Relaxed structures: ScZnInO4

Films of ScZnInO4 with (11-20) faces were cut to different thicknesses. Each has the bulk's composition, and bare surfaces. The in-plane lattice was held at the bulk's, and all atoms relaxed.

The (11-20) surface of ScZnInO4 (R3m), 5.1 Å film, relaxed in PBEsol:
21
Lattice="9.0092 0 0 -1.2791 5.7389 0 0 0 16.3947" pbc="T T F"
O 0.757 1.357 6.441
Sc 2.795 1.853 6.466
O 2.494 3.707 6.519
O 4.831 1.99 6.556
O 7.039 4.352 6.551
In -0.568 2.874 6.668
Zn 5.223 3.817 6.816
In 0.074 0.02 8.197
O 2.893 0.868 8.197
Zn 5.643 1.209 8.197
O 7.581 1.596 8.197
O 0.244 4.152 8.197
Sc 2.289 4.68 8.197
O 4.426 4.962 8.197
Zn 5.223 3.817 9.579
In -0.568 2.874 9.727
O 4.831 1.99 9.838
O 7.039 4.352 9.844
Sc 2.795 1.853 9.929
O 2.494 3.707 9.875
O 0.757 1.357 9.953

The (11-20) surface of ScZnInO4 (R3m), 6.8 Å film, relaxed in PBEsol:
28
Lattice="9.0092 0 0 -1.2791 5.7389 0 0 0 18.0921" pbc="T T F"
O 0.778 1.292 6.433
Sc 2.804 1.825 6.417
O 4.814 2.091 6.521
O 2.277 3.637 6.522
O 7.103 4.318 6.55
In -0.448 2.882 6.823
Zn 5.31 3.846 6.978
In 0.023 0.006 8.054
O 3.064 0.829 8.129
Zn 5.653 1.221 8.075
Sc 2.237 4.63 8.181
O 4.35 4.954 8.23
O 7.569 1.626 8.253
O 0.207 4.146 8.388
O 0.846 1.276 9.704
O 6.929 4.496 9.839
Sc 2.877 1.76 9.912
O 4.99 2.085 9.862
In -0.616 2.875 10.038
O 2.424 3.699 9.963
Zn 5.014 4.09 10.017
Zn 5.95 0.977 11.114
In 0.191 0.012 11.27
O 7.742 1.449 11.542
O 2.917 0.768 11.57
O 4.175 4.96 11.571
O 0.139 4.161 11.66
Sc 2.165 4.694 11.675

The (11-20) surface of ScZnInO4 (R3m), 8.5 Å film, relaxed in PBEsol:
35
Lattice="9.0092 0 0 -1.2791 5.7389 0 0 0 19.7895" pbc="T T F"
Sc 2.797 1.809 6.413
O 0.794 1.245 6.483
O 2.193 3.614 6.464
O 4.783 2.108 6.586
O 7.16 4.331 6.578
In -0.379 2.893 6.771
Zn 5.375 3.853 6.944
O 3.012 0.797 8.132
Sc 2.253 4.609 8.129
O 4.35 4.977 8.143
In 0.051 0.003 8.176
Zn 5.649 1.246 8.169
O 7.582 1.643 8.21
O 0.237 4.119 8.389
O 0.796 1.226 9.895
Sc 2.823 1.713 9.895
O 4.953 2.056 9.895
In 8.277 2.854 9.895
O 2.604 3.677 9.895
Zn 4.979 4.107 9.895
O 6.898 4.562 9.895
O 0.237 4.119 11.4
In 0.051 0.003 11.614
Zn 5.649 1.246 11.62
O 7.582 1.643 11.579
O 4.35 4.977 11.646
O 3.012 0.797 11.657
Sc 2.253 4.609 11.661
Zn 5.375 3.853 12.846
In -0.379 2.893 13.018
O 4.783 2.108 13.204
O 7.16 4.331 13.212
O 0.794 1.245 13.307
O 2.193 3.614 13.326
Sc 2.797 1.809 13.377
